Relaxed structures: GaAl2PAs2

Biaxial strain was applied to GaAl2PAs2 in the (0001) plane. Positive strain is tensile. Indices refer to the conventional cell of the ordered crystal (P3m1). The atoms and the rest of the lattice relaxed, so that the only stress is the imposed one.

GaAl2PAs2 (P3m1), +0.75% biaxial strain in the (0001) plane, relaxed in PBE (VASP):
{"group": "P3m1", "cell": {"a": 4.033, "c": 9.767}, "sites": [["Al", "1a", 0, 0, 0.3274], ["Al", "1c", "2/3", "1/3", 0.6671], ["As", "1b", "1/3", "2/3", 0.7519], ["As", "1c", "2/3", "1/3", 0.4131], ["Ga", "1b", "1/3", "2/3", 0.0068], ["P", "1a", 0, 0, 0.0836]]}

GaAl2PAs2 (P3m1), +1.5% biaxial strain in the (0001) plane, relaxed in PBE (VASP):
{"group": "P3m1", "cell": {"a": 4.063, "c": 9.734}, "sites": [["Al", "1a", 0, 0, 0.328], ["Al", "1c", "2/3", "1/3", 0.6675], ["As", "1b", "1/3", "2/3", 0.7513], ["As", "1c", "2/3", "1/3", 0.4125], ["Ga", "1b", "1/3", "2/3", 0.0072], ["P", "1a", 0, 0, 0.0834]]}

GaAl2PAs2 (P3m1), +2.25% biaxial strain in the (0001) plane, relaxed in PBE (VASP):
{"group": "P3m1", "cell": {"a": 4.093, "c": 9.703}, "sites": [["Al", "1a", 0, 0, 0.3286], ["Al", "1c", "2/3", "1/3", 0.668], ["As", "1b", "1/3", "2/3", 0.7507], ["As", "1c", "2/3", "1/3", 0.4121], ["Ga", "1b", "1/3", "2/3", 0.0075], ["P", "1a", 0, 0, 0.0832]]}

GaAl2PAs2 (P3m1), +2.25% biaxial strain in the (0001) plane, other dimensions held, relaxed in PBE (VASP):
{"group": "P3m1", "cell": {"a": 4.093, "c": 9.8}, "sites": [["Al", "1a", 0, 0, 0.328], ["Al", "1c", "2/3", "1/3", 0.6675], ["As", "1b", "1/3", "2/3", 0.7512], ["As", "1c", "2/3", "1/3", 0.4125], ["Ga", "1b", "1/3", "2/3", 0.0071], ["P", "1a", 0, 0, 0.0837]]}
